Relaxed structures: SnHfO4

One point defect at a time was put into SnHfO4: O vacancy (next to 2 Hf and 1 Sn); Hf vacancy; Sn vacancy. The perfect cell has 24 atoms. Its lattice was held, and the atoms relaxed.

A neutral O vacancy (next to 2 Hf and 1 Sn) in SnHfO4 (Cmmm), 24-atom cell, relaxed in PBEsol (VASP):
{"group": "Imm2", "cell": {"a": 6.825, "b": 12.779, "c": 6.774}, "sites": [["Hf", "4d", 0, 0.123, 0.5124], ["Hf", "4d", 0, 0.3684, 0.48], ["O", "2a", 0, 0, 0.3135], ["O", "2a", 0, 0, 0.7045], ["O", "2b", 0, 0.5, 0.3364], ["O", "4d", 0, 0.2455, 0.3059], ["O", "4d", 0, 0.2509, 0.6965], ["O", "8e", 0.1957, 0.3755, 0.0046], ["O", "8e", 0.1966, 0.125, 0.0076], ["Sn", "2a", 0, 0, 0.009], ["Sn", "2b", 0, 0.5, 0.9031], ["Sn", "4d", 0, 0.2521, 0.0005]]}

A neutral Hf vacancy in SnHfO4 (Cmmm), 24-atom cell, spin-polarized, relaxed in PBEsol (VASP):
{"group": "Immm", "cell": {"a": 6.774, "b": 6.825, "c": 12.779}, "sites": [["Hf", "2b", 0, 0.5, 0.5], ["Hf", "4j", 0, 0.5, 0.2443], ["O", "4g", 0, 0.1804, 0], ["O", "4h", 0, 0.1976, 0.5], ["O", "8l", 0, 0.1959, 0.2515], ["O", "8m", 0.1948, 0.5, 0.3753], ["O", "8m", 0.207, 0.5, 0.1362], ["Sn", "4i", 0, 0, 0.1293], ["Sn", "4i", 0, 0, 0.3787]]}

A neutral Sn vacancy in SnHfO4 (Cmmm), 24-atom cell, spin-polarized, relaxed in PBEsol (VASP):
23
Lattice="0 6.7738 0 -6.8247 0 0 3.4124 -3.3869 6.3893" pbc="T T T"
O -3.424 1.325 -0.001
O -0.009 2.266 0.012
Hf -3.153 0.015 1.545
O -4.764 3.383 1.548
O -2.091 3.417 1.599
Hf -0.006 3.509 1.627
O -1.219 -0.004 1.719
O -5.203 -0.31 1.925
O -3.348 1.33 3.13
O -3.487 -1.305 3.165
Sn 0.073 0.008 3.207
O 0.046 2.095 3.21
Sn -3.485 3.38 3.169
O -0.087 4.721 3.287
O 1.757 3.143 4.44
O -2.232 3.417 4.692
O -1.32 0.036 4.79
O 1.35 -0.004 4.829
Hf -3.399 0.081 4.754
Hf -0.3 3.393 4.853
Sn 0.005 0.012 6.385
O 3.391 1.264 6.372
O 0.002 2.07 6.386
